Relaxed structures: SnGe3Se4

Biaxial strain was applied to SnGe3Se4 in the (001) plane. Positive strain is tensile. Indices refer to the conventional cell of the ordered crystal (Pm). The atoms and the rest of the lattice relaxed, so that the only stress is the imposed one.

SnGe3Se4 (Pm), relaxed in rev-vdW-DF2 (VASP):
{"group": "Pm", "cell": {"a": 4.422, "b": 3.959, "c": 11.158, "beta": 90.39}, "sites": [["Ge", "1a", 0.6151, 0, 0.6291], ["Ge", "1a", 0.8819, 0, 0.1197], ["Ge", "1b", 0.1211, 0.5, 0.878], ["Se", "1a", 0.5063, 0, 0.8546], ["Se", "1a", 0.9729, 0, 0.3483], ["Se", "1b", 0.0011, 0.5, 0.6481], ["Se", "1b", 0.4933, 0.5, 0.1366], ["Sn", "1b", 0.4082, 0.5, 0.3856]]}

SnGe3Se4 (Pm), -0.75% biaxial strain in the (001) plane, relaxed in rev-vdW-DF2 (VASP):
{"group": "Pm", "cell": {"a": 4.388, "b": 3.93, "c": 11.191, "beta": 90.42}, "sites": [["Ge", "1a", 0.613, 0, 0.6296], ["Ge", "1a", 0.8825, 0, 0.1194], ["Ge", "1b", 0.1196, 0.5, 0.8779], ["Se", "1a", 0.5091, 0, 0.8549], ["Se", "1a", 0.971, 0, 0.3475], ["Se", "1b", 0.0038, 0.5, 0.6479], ["Se", "1b", 0.4896, 0.5, 0.1368], ["Sn", "1b", 0.4113, 0.5, 0.386]]}

SnGe3Se4 (Pm), +0.75% biaxial strain in the (001) plane, relaxed in rev-vdW-DF2 (VASP):
{"group": "Pm", "cell": {"a": 4.454, "b": 3.989, "c": 11.123, "beta": 90.35}, "sites": [["Ge", "1a", 0.6167, 0, 0.6287], ["Ge", "1a", 0.8816, 0, 0.1199], ["Ge", "1b", 0.1224, 0.5, 0.8781], ["Se", "1a", 0.5033, 0, 0.8543], ["Se", "1a", 0.975, 0, 0.3489], ["Se", "1b", 0.4972, 0.5, 0.1365], ["Se", "1b", 0.9982, 0.5, 0.6482], ["Sn", "1b", 0.4057, 0.5, 0.3854]]}

SnGe3Se4 (Pm), +1.5% biaxial strain in the (001) plane, relaxed in rev-vdW-DF2 (VASP):
{"group": "Pm", "cell": {"a": 4.488, "b": 4.019, "c": 11.085, "beta": 90.33}, "sites": [["Ge", "1a", 0.6198, 0, 0.6281], ["Ge", "1a", 0.8795, 0, 0.1199], ["Ge", "1b", 0.125, 0.5, 0.8783], ["Se", "1a", 0.5012, 0, 0.854], ["Se", "1a", 0.9765, 0, 0.3494], ["Se", "1b", 0.4999, 0.5, 0.1365], ["Se", "1b", 0.9963, 0.5, 0.6483], ["Sn", "1b", 0.4019, 0.5, 0.3854]]}

SnGe3Se4 (Pm), +1.5% biaxial strain in the (001) plane, other dimensions held, relaxed in rev-vdW-DF2 (VASP):
{"group": "Pm", "cell": {"a": 4.488, "b": 4.019, "c": 11.158, "beta": 90.4}, "sites": [["Ge", "1a", 0.6201, 0, 0.6292], ["Ge", "1a", 0.8784, 0, 0.1212], ["Ge", "1b", 0.1258, 0.5, 0.8769], ["Se", "1a", 0.503, 0, 0.8539], ["Se", "1a", 0.9754, 0, 0.3492], ["Se", "1b", 0.498, 0.5, 0.1369], ["Se", "1b", 0.9977, 0.5, 0.6484], ["Sn", "1b", 0.4017, 0.5, 0.3844]]}
